Relaxed structures: Cd3ZnTe4

In Cd3ZnTe4, one Cd atom in 12 (site 1 of 2) was replaced by Ag, In or Au. All runs used one cell of 32 atoms, in which the atoms and the lattice relaxed.

Ag substituting for Cd (site 1 of 2) in Cd3ZnTe4 (P-4m2), 1 in 12, relaxed in r2SCAN:
{"group": "I-4m2", "cell": {"a": 9.015, "c": 26.159}, "sites": [["Ag", "2a", 0, 0, 0], ["Cd", "2b", 0, 0, 0.5], ["Cd", "4f", 0, 0.5, 0.5012], ["Cd", "16j", 0.2473, 0.2507, 0.871], ["Te", "8i", 0, 0.245, 0.9361], ["Te", "8i", 0, 0.2496, 0.6948], ["Te", "8i", 0, 0.2504, 0.1944], ["Te", "8i", 0, 0.2507, 0.4353], ["Zn", "2c", 0, 0.5, 0.25], ["Zn", "2d", 0, 0.5, 0.75], ["Zn", "4e", 0, 0, 0.2495]]}

Ag substituting for Cd (site 1 of 2) in Cd3ZnTe4 (P-4m2), 1 in 12, relaxed in PBEsol:
{"group": "I-4m2", "cell": {"a": 8.932, "c": 25.841}, "sites": [["Ag", "2a", 0, 0, 0], ["Cd", "2b", 0, 0, 0.5], ["Cd", "4f", 0, 0.5, 0.5015], ["Cd", "16j", 0.247, 0.2508, 0.8712], ["Te", "8i", 0, 0.2436, 0.9366], ["Te", "8i", 0, 0.2496, 0.6946], ["Te", "8i", 0, 0.2504, 0.1942], ["Te", "8i", 0, 0.251, 0.4354], ["Zn", "2c", 0, 0.5, 0.25], ["Zn", "2d", 0, 0.5, 0.75], ["Zn", "4e", 0, 0, 0.2495]]}

In substituting for Cd (site 1 of 2) in Cd3ZnTe4 (P-4m2), 1 in 12, relaxed in r2SCAN:
{"group": "I-4m2", "cell": {"a": 9.122, "c": 26.077}, "sites": [["Cd", "2b", 0, 0, 0.5], ["Cd", "4f", 0, 0.5, 0.0007], ["Cd", "16j", 0.2472, 0.2474, 0.3693], ["In", "2a", 0, 0, 0], ["Te", "8i", 0, 0.2477, 0.6963], ["Te", "8i", 0, 0.2494, 0.4352], ["Te", "8i", 0, 0.2517, 0.1941], ["Te", "8i", 0, 0.2583, 0.9327], ["Zn", "2c", 0, 0.5, 0.25], ["Zn", "2d", 0, 0.5, 0.75], ["Zn", "4e", 0, 0, 0.2481]]}

In substituting for Cd (site 1 of 2) in Cd3ZnTe4 (P-4m2), 1 in 12, relaxed in PBEsol:
{"group": "I-4m2", "cell": {"a": 9.04, "c": 25.778}, "sites": [["Cd", "2b", 0, 0, 0.5], ["Cd", "4f", 0, 0.5, 0.0011], ["Cd", "16j", 0.2472, 0.2477, 0.3694], ["In", "2a", 0, 0, 0], ["Te", "8i", 0, 0.2479, 0.6961], ["Te", "8i", 0, 0.2491, 0.4352], ["Te", "8i", 0, 0.2516, 0.194], ["Te", "8i", 0, 0.2582, 0.9329], ["Zn", "2c", 0, 0.5, 0.25], ["Zn", "2d", 0, 0.5, 0.75], ["Zn", "4e", 0, 0, 0.2482]]}

Au substituting for Cd (site 1 of 2) in Cd3ZnTe4 (P-4m2), 1 in 12, relaxed in r2SCAN:
{"group": "I-4m2", "cell": {"a": 9.009, "c": 26.13}, "sites": [["Au", "2a", 0, 0, 0], ["Cd", "2b", 0, 0, 0.5], ["Cd", "4f", 0, 0.5, 0.5008], ["Cd", "16j", 0.2471, 0.2496, 0.8711], ["Te", "8i", 0, 0.2422, 0.9371], ["Te", "8i", 0, 0.2498, 0.1947], ["Te", "8i", 0, 0.2505, 0.6943], ["Te", "8i", 0, 0.2507, 0.4352], ["Zn", "2c", 0, 0.5, 0.25], ["Zn", "2d", 0, 0.5, 0.75], ["Zn", "4e", 0, 0, 0.2503]]}

Au substituting for Cd (site 1 of 2) in Cd3ZnTe4 (P-4m2), 1 in 12, relaxed in PBEsol:
{"group": "I-4m2", "cell": {"a": 8.925, "c": 25.847}, "sites": [["Au", "2a", 0, 0, 0], ["Cd", "2b", 0, 0, 0.5], ["Cd", "4f", 0, 0.5, 0.501], ["Cd", "16j", 0.247, 0.2499, 0.8712], ["Te", "8i", 0, 0.2418, 0.9372], ["Te", "8i", 0, 0.2499, 0.1944], ["Te", "8i", 0, 0.2503, 0.6942], ["Te", "8i", 0, 0.2508, 0.4353], ["Zn", "2c", 0, 0.5, 0.25], ["Zn", "2d", 0, 0.5, 0.75], ["Zn", "4e", 0, 0, 0.2501]]}
